Relaxed structures: NiCo2S4

In NiCo2S4, one Co atom in 8 was replaced by Ge or Pd. All runs used one cell of 28 atoms, in which the atoms and the lattice relaxed.

Ge substituting for Co in NiCo2S4 (I41/amd), 1 in 8, relaxed in PBEsol (VASP):
{"group": "P2/m", "cell": {"a": 6.577, "b": 6.544, "c": 9.282, "beta": 90.31}, "sites": [["Co", "1b", 0, 0.5, 0], ["Co", "1c", 0, 0, 0.5], ["Co", "1e", 0.5, 0.5, 0], ["Co", "4o", 0.2469, 0.2519, 0.7532], ["Ge", "1g", 0.5, 0, 0.5], ["Ni", "2m", 0.2449, 0, 0.1228], ["Ni", "2n", 0.2526, 0.5, 0.3692], ["S", "2m", 0.0181, 0, 0.742], ["S", "2m", 0.4753, 0, 0.7558], ["S", "2n", 0.017, 0.5, 0.7625], ["S", "2n", 0.4797, 0.5, 0.7613], ["S", "4o", 0.2353, 0.242, 0.5125], ["S", "4o", 0.2483, 0.2704, 0.9914]]}

Pd substituting for Co in NiCo2S4 (I41/amd), 1 in 8, relaxed in PBEsol (VASP):
{"group": "P2/m", "cell": {"a": 6.563, "b": 6.53, "c": 9.271, "beta": 90.46}, "sites": [["Co", "1b", 0, 0.5, 0], ["Co", "1c", 0, 0, 0.5], ["Co", "1e", 0.5, 0.5, 0], ["Co", "4o", 0.2473, 0.2529, 0.7525], ["Ni", "2m", 0.2489, 0, 0.1238], ["Ni", "2n", 0.2502, 0.5, 0.3732], ["Pd", "1g", 0.5, 0, 0.5], ["S", "2m", 0.0174, 0, 0.7416], ["S", "2m", 0.4749, 0, 0.754], ["S", "2n", 0.0165, 0.5, 0.7624], ["S", "2n", 0.482, 0.5, 0.7604], ["S", "4o", 0.2363, 0.2417, 0.5133], ["S", "4o", 0.249, 0.2702, 0.9915]]}
